Computed properties of K4AuBr2Cl (P2/m)

K4AuBr2Cl was derived from Rb4AuBr2Cl (P2/m) by replacing Rb by K.

Structure relaxed by r2SCAN in our DFT code. Relaxed separately: PBEsol (our DFT code), the machine-learned potential PET-OMAD-S and revTPSS (VASP).

Computing times, on virtual CPUs of a shared AMD EPYC server
Method | k-points | One run
r2SCAN (our DFT code) | 4×6×4 | 84 s on 1 CPU
PBEsol (our DFT code) | 4×6×4 | 51 s on 1 CPU
revTPSS (VASP) | 4×6×4 | not given
TASK (VASP) | 4×6×4 | not given
RS-DDH (VASP) | 2×3×2 | not given
HSE06 (VASP) | 2×3×2 | not given
PET-OMAD-S | n/a | under 1 s on 1 CPU
One run is the wall time to compute the 8-atom cell from scratch, at fixed geometry with those k-points, plus any analysis of its bands, orbitals and charges, which differs between methods. One run of RS-DDH (VASP) leaves out the run for its permittivity.

The formation energy's elemental references include the Br2 molecule.

Property | r2SCAN | PBEsol | PET-OMAD-S | revTPSS
Band gap (eV) | 3.61 | 3.27 | n/a | 3.37
Formation energy (eV/atom) | −1.648 | −1.423 | −1.409 | −1.410
Volume per atom (Å³) | 35.13 | 34.26 | 34.39 | 36.59
Mean static permittivity | 5.2 | 5.8 | n/a | n/a
Bulk modulus (GPa) | n/a | 15 | 13 | n/a
Harmonic-mean electron mass (m_e) | 0.672 | 0.668 | n/a | n/a
Long-wavelength refractive index | 1.65 | 1.70 | n/a | n/a
Shear modulus (GPa) | n/a | 8 | 7 | n/a

In r2SCAN the gap is direct; the valence edge is mainly Au s. TASK in the program VASP disagrees on the band gap, giving 5.32 eV. The hybrid RS-DDH in the program VASP disagrees on the band gap, giving 5.21 eV.

At 0 K, r2SCAN finds no imaginary vibration at the zone centre.

The crystal is monoclinic (P2/m). Its primitive cell in extended XYZ format, in Å:
8
Lattice="8.0136 0 -0.0035 0 4.6163 0 -2.6613 0 7.5977" pbc="T T T"
Cl -1.331 2.308 3.799
Br 4.007 2.308 -0.002
Br 2.676 0 3.797
K -0.023 0 5.627
K 5.375 0 1.967
K 1.308 2.308 1.953
K 4.044 2.308 5.641
Au 0 0 0